Sn5Ge3P8 (Cm)

This crystal was derived from SiP (R-3m) by replacing Si by Ge, then replacing 62.5% of the Ge by Sn in an ordered pattern.

VASP relaxed the cell in r2SCAN+D3(BJ), with PBE PAW potentials (P, Ge_d, Sn_d), a 500 eV cutoff, Gaussian smearing of 0.1 eV.

Computing times, on virtual CPUs of a shared Intel Xeon server
Method | k-points | One run
r2SCAN+D3(BJ) (VASP) | 5×5×5 | not given
r2SCAN+D3(BJ) (GPAW) | 5×5×5 | 14 min on 8 CPUs
One run is the wall time to compute the 16-atom cell from scratch, at fixed geometry with those k-points, plus any analysis of its bands, orbitals and charges, which differs between methods.

The formation energy's elemental references include orthorhombic P.

data_Sn5Ge3P8
_symmetry_space_group_name_H-M 'Cm'
_symmetry_Int_Tables_number 8
_cell_length_a 13.207
_cell_length_b 7.611
_cell_length_c 9.024
_cell_angle_alpha 90
_cell_angle_beta 119.32
_cell_angle_gamma 90
loop_
_atom_site_label
_atom_site_fract_x
_atom_site_fract_y
_atom_site_fract_z
Sn1 0.9459 0 0.8342
Sn2 0.4417 0 0.8217
Ge1 0.1903 0.2505 0.8257
Ge2 0.0579 0 0.1731
Sn3 0.5604 0 0.1771
Sn4 0.3041 0.2522 0.1646
P1 0.7765 0 0.3233
P2 0.2619 0 0.3076
P3 0.0231 0.2358 0.3104
P4 0.2227 0 0.6952
P5 0.7253 0 0.6972
P6 0.4865 0.2527 0.6845

Method | Formation energy (eV/atom) | Volume per atom (Å³)
r2SCAN+D3(BJ) | 0.051 | 24.71

It has no band gap in r2SCAN+D3(BJ).

In r2SCAN+D3(BJ) it is unstable against its elements.